Relaxed structures: Cu15Al4

Biaxial strain was applied to Cu15Al4 in the (001) plane. Positive strain is tensile. The atoms and the rest of the lattice relaxed, so that the only stress is the imposed one.

Cu15Al4 (P4/mmm), -1% biaxial strain in the (001) plane, relaxed in r2SCAN:
{"group": "P4/mmm", "cell": {"a": 3.587, "c": 18.051}, "sites": [["Al", "2g", 0, 0, 0.1908], ["Al", "2g", 0, 0, 0.397], ["Cu", "1c", 0.5, 0.5, 0], ["Cu", "2e", 0, 0.5, 0.5], ["Cu", "2h", 0.5, 0.5, 0.1909], ["Cu", "2h", 0.5, 0.5, 0.397], ["Cu", "4i", 0, 0.5, 0.0898], ["Cu", "4i", 0, 0.5, 0.2938]]}

Cu15Al4 (P4/mmm), -1% biaxial strain in the (001) plane, relaxed in PBE:
{"group": "P4/mmm", "cell": {"a": 3.63, "c": 18.308}, "sites": [["Al", "2g", 0, 0, 0.1912], ["Al", "2g", 0, 0, 0.3973], ["Cu", "1c", 0.5, 0.5, 0], ["Cu", "2e", 0, 0.5, 0.5], ["Cu", "2h", 0.5, 0.5, 0.1916], ["Cu", "2h", 0.5, 0.5, 0.3972], ["Cu", "4i", 0, 0.5, 0.0905], ["Cu", "4i", 0, 0.5, 0.2942]]}

Cu15Al4 (P4/mmm), -2% biaxial strain in the (001) plane, relaxed in r2SCAN:
{"group": "P4/mmm", "cell": {"a": 3.55, "c": 18.284}, "sites": [["Al", "2g", 0, 0, 0.191], ["Al", "2g", 0, 0, 0.3972], ["Cu", "1c", 0.5, 0.5, 0], ["Cu", "2e", 0, 0.5, 0.5], ["Cu", "2h", 0.5, 0.5, 0.1911], ["Cu", "2h", 0.5, 0.5, 0.3973], ["Cu", "4i", 0, 0.5, 0.09], ["Cu", "4i", 0, 0.5, 0.294]]}

Cu15Al4 (P4/mmm), -2% biaxial strain in the (001) plane, relaxed in PBE:
{"group": "P4/mmm", "cell": {"a": 3.594, "c": 18.54}, "sites": [["Al", "2g", 0, 0, 0.1915], ["Al", "2g", 0, 0, 0.3974], ["Cu", "1c", 0.5, 0.5, 0], ["Cu", "2e", 0, 0.5, 0.5], ["Cu", "2h", 0.5, 0.5, 0.1918], ["Cu", "2h", 0.5, 0.5, 0.3974], ["Cu", "4i", 0, 0.5, 0.0907], ["Cu", "4i", 0, 0.5, 0.2944]]}

Cu15Al4 (P4/mmm), -3% biaxial strain in the (001) plane, relaxed in r2SCAN:
{"group": "P4/mmm", "cell": {"a": 3.514, "c": 18.535}, "sites": [["Al", "2g", 0, 0, 0.1911], ["Al", "2g", 0, 0, 0.3971], ["Cu", "1c", 0.5, 0.5, 0], ["Cu", "2e", 0, 0.5, 0.5], ["Cu", "2h", 0.5, 0.5, 0.191], ["Cu", "2h", 0.5, 0.5, 0.3974], ["Cu", "4i", 0, 0.5, 0.0902], ["Cu", "4i", 0, 0.5, 0.294]]}

Cu15Al4 (P4/mmm), -3% biaxial strain in the (001) plane, relaxed in PBE:
{"group": "P4/mmm", "cell": {"a": 3.557, "c": 18.786}, "sites": [["Al", "2g", 0, 0, 0.1916], ["Al", "2g", 0, 0, 0.3973], ["Cu", "1c", 0.5, 0.5, 0], ["Cu", "2e", 0, 0.5, 0.5], ["Cu", "2h", 0.5, 0.5, 0.1918], ["Cu", "2h", 0.5, 0.5, 0.3976], ["Cu", "4i", 0, 0.5, 0.0909], ["Cu", "4i", 0, 0.5, 0.2944]]}

Cu15Al4 (P4/mmm), -3% biaxial strain in the (001) plane, other dimensions held, relaxed in r2SCAN:
{"group": "P4/mmm", "cell": {"a": 3.514, "c": 17.813}, "sites": [["Al", "2g", 0, 0, 0.1903], ["Al", "2g", 0, 0, 0.3969], ["Cu", "1c", 0.5, 0.5, 0], ["Cu", "2e", 0, 0.5, 0.5], ["Cu", "2h", 0.5, 0.5, 0.1903], ["Cu", "2h", 0.5, 0.5, 0.3969], ["Cu", "4i", 0, 0.5, 0.0888], ["Cu", "4i", 0, 0.5, 0.2934]]}

Cu15Al4 (P4/mmm), -3% biaxial strain in the (001) plane, other dimensions held, relaxed in PBE:
{"group": "P4/mmm", "cell": {"a": 3.557, "c": 18.075}, "sites": [["Al", "2g", 0, 0, 0.1907], ["Al", "2g", 0, 0, 0.3971], ["Cu", "1c", 0.5, 0.5, 0], ["Cu", "2e", 0, 0.5, 0.5], ["Cu", "2h", 0.5, 0.5, 0.1909], ["Cu", "2h", 0.5, 0.5, 0.397], ["Cu", "4i", 0, 0.5, 0.0895], ["Cu", "4i", 0, 0.5, 0.2938]]}
